Relaxed structures: GaAl2C

In GaAl2C, one Al atom in 36 was replaced by Cd or Sn. All runs used one cell of 72 atoms, in which the atoms and the lattice relaxed.

GaAl2C (P63/mmc), relaxed in r2SCAN+D3(BJ):
{"group": "P6_3/mmc", "cell": {"a": 3.037, "c": 13.158}, "sites": [["Al", "4f", "1/3", "2/3", 0.5787], ["C", "2a", 0, 0, 0], ["Ga", "2c", "1/3", "2/3", 0.25]]}

GaAl2C (P63/mmc), relaxed in HSE06:
{"group": "P6_3/mmc", "cell": {"a": 3.052, "c": 13.312}, "sites": [["Al", "4f", "1/3", "2/3", 0.0778], ["C", "2a", 0, 0, 0], ["Ga", "2d", "1/3", "2/3", 0.75]]}

GaAl2C (P63/mmc), relaxed in HISS:
{"group": "P6_3/mmc", "cell": {"a": 3.034, "c": 13.261}, "sites": [["Al", "4f", "1/3", "2/3", 0.0776], ["C", "2a", 0, 0, 0], ["Ga", "2d", "1/3", "2/3", 0.75]]}

Cd substituting for Al in GaAl2C (P63/mmc), 1 in 36, relaxed in r2SCAN:
{"group": "P3m1", "cell": {"a": 9.194, "c": 13.288}, "sites": [["Al", "1a", 0, 0, 0.9218], ["Al", "1b", "1/3", "2/3", 0.5759], ["Al", "1b", "1/3", "2/3", 0.9222], ["Al", "1c", "2/3", "1/3", 0.5772], ["Al", "1c", "2/3", "1/3", 0.9217], ["Al", "3d", 0.1074, 0.2147, 0.4259], ["Al", "3d", 0.111, 0.2221, 0.0784], ["Al", "3d", 0.1113, 0.5557, 0.4203], ["Al", "3d", 0.1115, 0.5558, 0.0781], ["Al", "3d", 0.4445, 0.2223, 0.0782], ["Al", "3d", 0.449, 0.2245, 0.4193], ["Al", "6e", 0.3332, 0, 0.9226], ["Al", "6e", 0.335, 0.0021, 0.5748], ["C", "3d", 0.2219, 0.4439, 0.4985], ["C", "3d", 0.2221, 0.1111, 0.0002], ["C", "3d", 0.2223, 0.4447, 0.0004], ["C", "3d", 0.2306, 0.1153, 0.4951], ["C", "3d", 0.5556, 0.1111, 0.9997], ["C", "3d", 0.5558, 0.1116, 0.4985], ["Cd", "1a", 0, 0, 0.6161], ["Ga", "1a", 0, 0, 0.2502], ["Ga", "1b", "1/3", "2/3", 0.2494], ["Ga", "1c", "2/3", "1/3", 0.2487], ["Ga", "3d", 0.1132, 0.5566, 0.7474], ["Ga", "3d", 0.1275, 0.255, 0.756], ["Ga", "3d", 0.4496, 0.2248, 0.7493], ["Ga", "6e", 0.0026, 0.3354, 0.2494]]}

Cd substituting for Al in GaAl2C (P63/mmc), 1 in 36, relaxed in PBEsol:
{"group": "P3m1", "cell": {"a": 9.193, "c": 13.254}, "sites": [["Al", "1a", 0, 0, 0.9211], ["Al", "1b", "1/3", "2/3", 0.577], ["Al", "1b", "1/3", "2/3", 0.9212], ["Al", "1c", "2/3", "1/3", 0.578], ["Al", "1c", "2/3", "1/3", 0.9214], ["Al", "3d", 0.108, 0.216, 0.4244], ["Al", "3d", 0.111, 0.222, 0.0788], ["Al", "3d", 0.1113, 0.5557, 0.4199], ["Al", "3d", 0.1118, 0.5559, 0.0787], ["Al", "3d", 0.4445, 0.2223, 0.079], ["Al", "3d", 0.4493, 0.2247, 0.4186], ["Al", "6e", 0.3336, 0.0004, 0.9222], ["Al", "6e", 0.3347, 0.002, 0.5757], ["C", "3d", 0.2219, 0.4439, 0.4988], ["C", "3d", 0.2223, 0.1111, 0.0003], ["C", "3d", 0.2223, 0.4446, 0.0002], ["C", "3d", 0.2299, 0.115, 0.4948], ["C", "3d", 0.5556, 0.1112, 0.0001], ["C", "3d", 0.5558, 0.1116, 0.4987], ["Cd", "1a", 0, 0, 0.6123], ["Ga", "1a", 0, 0, 0.2499], ["Ga", "1b", "1/3", "2/3", 0.2495], ["Ga", "1c", "2/3", "1/3", 0.2485], ["Ga", "3d", 0.1119, 0.5559, 0.7476], ["Ga", "3d", 0.1245, 0.249, 0.7559], ["Ga", "3d", 0.4487, 0.2244, 0.7494], ["Ga", "6e", 0.0024, 0.3349, 0.2496]]}

Cd substituting for Al in GaAl2C (P63/mmc), 1 in 36, relaxed in r2SCAN+D3(BJ):
{"group": "P3m1", "cell": {"a": 9.148, "c": 13.205}, "sites": [["Al", "1a", 0, 0, 0.9211], ["Al", "1b", "1/3", "2/3", 0.5764], ["Al", "1b", "1/3", "2/3", 0.9218], ["Al", "1c", "2/3", "1/3", 0.5777], ["Al", "1c", "2/3", "1/3", 0.9215], ["Al", "3d", 0.1076, 0.2152, 0.4251], ["Al", "3d", 0.111, 0.222, 0.0787], ["Al", "3d", 0.1113, 0.5557, 0.4199], ["Al", "3d", 0.1116, 0.5558, 0.0786], ["Al", "3d", 0.4445, 0.2222, 0.0786], ["Al", "3d", 0.4491, 0.2246, 0.4188], ["Al", "6e", 0.3333, 0.0001, 0.9223], ["Al", "6e", 0.3349, 0.002, 0.5753], ["C", "3d", 0.2219, 0.4439, 0.4986], ["C", "3d", 0.2222, 0.1111, 0.0001], ["C", "3d", 0.2223, 0.4446, 0.0004], ["C", "3d", 0.2303, 0.1151, 0.4951], ["C", "3d", 0.5556, 0.1111, 0.9998], ["C", "3d", 0.5558, 0.1115, 0.4986], ["Cd", "1a", 0, 0, 0.6156], ["Ga", "1a", 0, 0, 0.2501], ["Ga", "1b", "1/3", "2/3", 0.2494], ["Ga", "1c", "2/3", "1/3", 0.2487], ["Ga", "3d", 0.1129, 0.5565, 0.7475], ["Ga", "3d", 0.1272, 0.2543, 0.7559], ["Ga", "3d", 0.4497, 0.2248, 0.7494], ["Ga", "6e", 0.0026, 0.3352, 0.2495]]}

Cd substituting for Al in GaAl2C (P63/mmc), 1 in 36, relaxed in HSE06:
{"group": "P3m1", "cell": {"a": 9.192, "c": 13.391}, "sites": [["Al", "1a", 0, 0, 0.9228], ["Al", "1b", "1/3", "2/3", 0.5755], ["Al", "1b", "1/3", "2/3", 0.9226], ["Al", "1c", "2/3", "1/3", 0.5762], ["Al", "1c", "2/3", "1/3", 0.9223], ["Al", "3d", 0.1077, 0.2154, 0.4266], ["Al", "3d", 0.1111, 0.2222, 0.0777], ["Al", "3d", 0.1112, 0.5556, 0.4213], ["Al", "3d", 0.1114, 0.5557, 0.0775], ["Al", "3d", 0.4444, 0.2222, 0.0776], ["Al", "3d", 0.4484, 0.2242, 0.42], ["Al", "6e", 0.3331, 0.0002, 0.9233], ["Al", "6e", 0.3349, 0.0024, 0.5741], ["C", "3d", 0.222, 0.444, 0.4989], ["C", "3d", 0.2222, 0.1111, 0.0005], ["C", "3d", 0.2223, 0.4447, 0.0003], ["C", "3d", 0.2309, 0.1154, 0.4946], ["C", "3d", 0.5556, 0.1112, 0.9997], ["C", "3d", 0.5558, 0.1116, 0.4984], ["Cd", "1a", 0, 0, 0.6118], ["Ga", "1a", 0, 0, 0.2501], ["Ga", "1b", "1/3", "2/3", 0.2495], ["Ga", "1c", "2/3", "1/3", 0.2488], ["Ga", "3d", 0.113, 0.5565, 0.7477], ["Ga", "3d", 0.1241, 0.2481, 0.7565], ["Ga", "3d", 0.4468, 0.2234, 0.7492], ["Ga", "6e", 0.002, 0.3342, 0.2495]]}

Cd substituting for Al in GaAl2C (P63/mmc), 1 in 36, relaxed in HISS:
{"group": "P3m1", "cell": {"a": 9.139, "c": 13.346}, "sites": [["Al", "1a", 0, 0, 0.923], ["Al", "1b", "1/3", "2/3", 0.5754], ["Al", "1b", "1/3", "2/3", 0.9229], ["Al", "1c", "2/3", "1/3", 0.576], ["Al", "1c", "2/3", "1/3", 0.9224], ["Al", "3d", 0.1077, 0.2153, 0.4269], ["Al", "3d", 0.1111, 0.2222, 0.0776], ["Al", "3d", 0.1112, 0.5556, 0.4215], ["Al", "3d", 0.1113, 0.5557, 0.0773], ["Al", "3d", 0.4444, 0.2222, 0.0772], ["Al", "3d", 0.4483, 0.2241, 0.4203], ["Al", "6e", 0.333, 0, 0.9235], ["Al", "6e", 0.3349, 0.0024, 0.5739], ["C", "3d", 0.222, 0.444, 0.4989], ["C", "3d", 0.2221, 0.1111, 0.0005], ["C", "3d", 0.2224, 0.4447, 0.0004], ["C", "3d", 0.2309, 0.1154, 0.4947], ["C", "3d", 0.5556, 0.1111, 0.9996], ["C", "3d", 0.5558, 0.1116, 0.4983], ["Cd", "1a", 0, 0, 0.6119], ["Ga", "1a", 0, 0, 0.2501], ["Ga", "1b", "1/3", "2/3", 0.2495], ["Ga", "1c", "2/3", "1/3", 0.2488], ["Ga", "3d", 0.1134, 0.5567, 0.7478], ["Ga", "3d", 0.1242, 0.2483, 0.7564], ["Ga", "3d", 0.4465, 0.2233, 0.7492], ["Ga", "6e", 0.0019, 0.3341, 0.2494]]}

Sn substituting for Al in GaAl2C (P63/mmc), 1 in 36, relaxed in r2SCAN:
{"group": "P3m1", "cell": {"a": 9.193, "c": 13.236}, "sites": [["Al", "1a", 0, 0, 0.9205], ["Al", "1b", "1/3", "2/3", 0.5765], ["Al", "1b", "1/3", "2/3", 0.9227], ["Al", "1c", "2/3", "1/3", 0.5771], ["Al", "1c", "2/3", "1/3", 0.9215], ["Al", "3d", 0.11, 0.2199, 0.4217], ["Al", "3d", 0.1108, 0.2216, 0.0785], ["Al", "3d", 0.1113, 0.5557, 0.0793], ["Al", "3d", 0.1119, 0.5559, 0.4192], ["Al", "3d", 0.4444, 0.2222, 0.0788], ["Al", "3d", 0.447, 0.2235, 0.4189], ["Al", "6e", 0.334, 0.0002, 0.9228], ["Al", "6e", 0.3375, 0.0009, 0.5762], ["C", "3d", 0.222, 0.444, 0.4988], ["C", "3d", 0.2221, 0.1111, 0.9997], ["C", "3d", 0.2223, 0.4446, 0.0008], ["C", "3d", 0.2261, 0.113, 0.4984], ["C", "3d", 0.5556, 0.1112, 0.0001], ["C", "3d", 0.5559, 0.1117, 0.4978], ["Ga", "1a", 0, 0, 0.2496], ["Ga", "1b", "1/3", "2/3", 0.2494], ["Ga", "1c", "2/3", "1/3", 0.2487], ["Ga", "3d", 0.1146, 0.5573, 0.7487], ["Ga", "3d", 0.1275, 0.2551, 0.7562], ["Ga", "3d", 0.4482, 0.2241, 0.7492], ["Ga", "6e", 0.333, 0.0005, 0.2495], ["Sn", "1a", 0, 0, 0.605]]}

Sn substituting for Al in GaAl2C (P63/mmc), 1 in 36, relaxed in PBEsol:
{"group": "P3m1", "cell": {"a": 9.194, "c": 13.221}, "sites": [["Al", "1a", 0, 0, 0.92], ["Al", "1b", "1/3", "2/3", 0.5773], ["Al", "1b", "1/3", "2/3", 0.9219], ["Al", "1c", "2/3", "1/3", 0.5775], ["Al", "1c", "2/3", "1/3", 0.9212], ["Al", "3d", 0.1103, 0.2205, 0.4209], ["Al", "3d", 0.1108, 0.2216, 0.0788], ["Al", "3d", 0.1115, 0.5558, 0.0797], ["Al", "3d", 0.112, 0.556, 0.419], ["Al", "3d", 0.4444, 0.2222, 0.0794], ["Al", "3d", 0.4471, 0.2236, 0.4184], ["Al", "6e", 0.3343, 0.0003, 0.9225], ["Al", "6e", 0.3372, 0.0009, 0.5767], ["C", "3d", 0.222, 0.4441, 0.499], ["C", "3d", 0.2221, 0.1111, 0.9997], ["C", "3d", 0.2223, 0.4446, 0.0007], ["C", "3d", 0.226, 0.113, 0.4979], ["C", "3d", 0.5556, 0.1113, 0.0003], ["C", "3d", 0.5559, 0.1117, 0.4978], ["Ga", "1a", 0, 0, 0.2494], ["Ga", "1b", "1/3", "2/3", 0.2495], ["Ga", "1c", "2/3", "1/3", 0.2487], ["Ga", "3d", 0.1134, 0.5567, 0.7489], ["Ga", "3d", 0.1257, 0.2513, 0.7565], ["Ga", "3d", 0.4466, 0.2233, 0.7493], ["Ga", "6e", 0.0001, 0.3327, 0.2495], ["Sn", "1a", 0, 0, 0.6036]]}

Sn substituting for Al in GaAl2C (P63/mmc), 1 in 36, relaxed in r2SCAN+D3(BJ):
{"group": "P3m1", "cell": {"a": 9.148, "c": 13.159}, "sites": [["Al", "1a", 0, 0, 0.92], ["Al", "1b", "1/3", "2/3", 0.577], ["Al", "1b", "1/3", "2/3", 0.9222], ["Al", "1c", "2/3", "1/3", 0.5775], ["Al", "1c", "2/3", "1/3", 0.9212], ["Al", "3d", 0.1101, 0.2201, 0.4213], ["Al", "3d", 0.1108, 0.2215, 0.0787], ["Al", "3d", 0.1114, 0.5557, 0.0796], ["Al", "3d", 0.1119, 0.556, 0.4189], ["Al", "3d", 0.4444, 0.2222, 0.0791], ["Al", "3d", 0.4469, 0.2235, 0.4186], ["Al", "6e", 0.3341, 0.0002, 0.9224], ["Al", "6e", 0.3374, 0.0009, 0.5766], ["C", "3d", 0.222, 0.444, 0.4989], ["C", "3d", 0.2221, 0.1111, 0.9997], ["C", "3d", 0.2223, 0.4446, 0.0008], ["C", "3d", 0.226, 0.113, 0.4983], ["C", "3d", 0.5556, 0.1112, 0.0001], ["C", "3d", 0.5559, 0.1117, 0.4978], ["Ga", "1a", 0, 0, 0.2496], ["Ga", "1b", "1/3", "2/3", 0.2494], ["Ga", "1c", "2/3", "1/3", 0.2487], ["Ga", "3d", 0.1141, 0.5571, 0.7488], ["Ga", "3d", 0.1273, 0.2546, 0.7561], ["Ga", "3d", 0.4478, 0.2239, 0.7493], ["Ga", "6e", 0.333, 0.0005, 0.2495], ["Sn", "1a", 0, 0, 0.605]]}

Sn substituting for Al in GaAl2C (P63/mmc), 1 in 36, relaxed in HSE06:
{"group": "P3m1", "cell": {"a": 9.192, "c": 13.313}, "sites": [["Al", "1a", 0, 0, 0.9212], ["Al", "1b", "1/3", "2/3", 0.5764], ["Al", "1b", "1/3", "2/3", 0.9229], ["Al", "1c", "2/3", "1/3", 0.5767], ["Al", "1c", "2/3", "1/3", 0.922], ["Al", "3d", 0.1103, 0.2206, 0.4218], ["Al", "3d", 0.1108, 0.2216, 0.0779], ["Al", "3d", 0.1114, 0.5557, 0.0787], ["Al", "3d", 0.1119, 0.5559, 0.4199], ["Al", "3d", 0.4444, 0.2222, 0.0783], ["Al", "3d", 0.447, 0.2235, 0.4195], ["Al", "6e", 0.3341, 0.0003, 0.9233], ["Al", "6e", 0.3372, 0.0009, 0.5758], ["C", "3d", 0.222, 0.4441, 0.4991], ["C", "3d", 0.2222, 0.1111, 0.9998], ["C", "3d", 0.2223, 0.4446, 0.0006], ["C", "3d", 0.2259, 0.1129, 0.498], ["C", "3d", 0.5556, 0.1113, 0.0002], ["C", "3d", 0.5559, 0.1117, 0.498], ["Ga", "1a", 0, 0, 0.2493], ["Ga", "1b", "1/3", "2/3", 0.2496], ["Ga", "1c", "2/3", "1/3", 0.2488], ["Ga", "3d", 0.1135, 0.5567, 0.7489], ["Ga", "3d", 0.1244, 0.2487, 0.7565], ["Ga", "3d", 0.4467, 0.2234, 0.7493], ["Ga", "6e", 0.333, 0.0003, 0.2495], ["Sn", "1a", 0, 0, 0.6021]]}

Sn substituting for Al in GaAl2C (P63/mmc), 1 in 36, relaxed in HISS:
{"group": "P3m1", "cell": {"a": 9.135, "c": 13.268}, "sites": [["Al", "1a", 0, 0, 0.9216], ["Al", "1b", "1/3", "2/3", 0.5762], ["Al", "1b", "1/3", "2/3", 0.9231], ["Al", "1c", "2/3", "1/3", 0.5765], ["Al", "1c", "2/3", "1/3", 0.9222], ["Al", "3d", 0.1104, 0.2207, 0.4219], ["Al", "3d", 0.1108, 0.2217, 0.0778], ["Al", "3d", 0.1114, 0.5557, 0.0784], ["Al", "3d", 0.1119, 0.556, 0.4201], ["Al", "3d", 0.4444, 0.2222, 0.078], ["Al", "3d", 0.4469, 0.2234, 0.4198], ["Al", "6e", 0.334, 0.0002, 0.9235], ["Al", "6e", 0.3373, 0.0009, 0.5757], ["C", "3d", 0.222, 0.4441, 0.4992], ["C", "3d", 0.2222, 0.1111, 0.9998], ["C", "3d", 0.2223, 0.4446, 0.0006], ["C", "3d", 0.2256, 0.1128, 0.4983], ["C", "3d", 0.5556, 0.1112, 0.0001], ["C", "3d", 0.5559, 0.1117, 0.498], ["Ga", "1a", 0, 0, 0.2494], ["Ga", "1b", "1/3", "2/3", 0.2496], ["Ga", "1c", "2/3", "1/3", 0.2488], ["Ga", "3d", 0.1136, 0.5568, 0.749], ["Ga", "3d", 0.1238, 0.2475, 0.7562], ["Ga", "3d", 0.447, 0.2235, 0.7493], ["Ga", "6e", 0.3332, 0.0004, 0.2495], ["Sn", "1a", 0, 0, 0.6014]]}
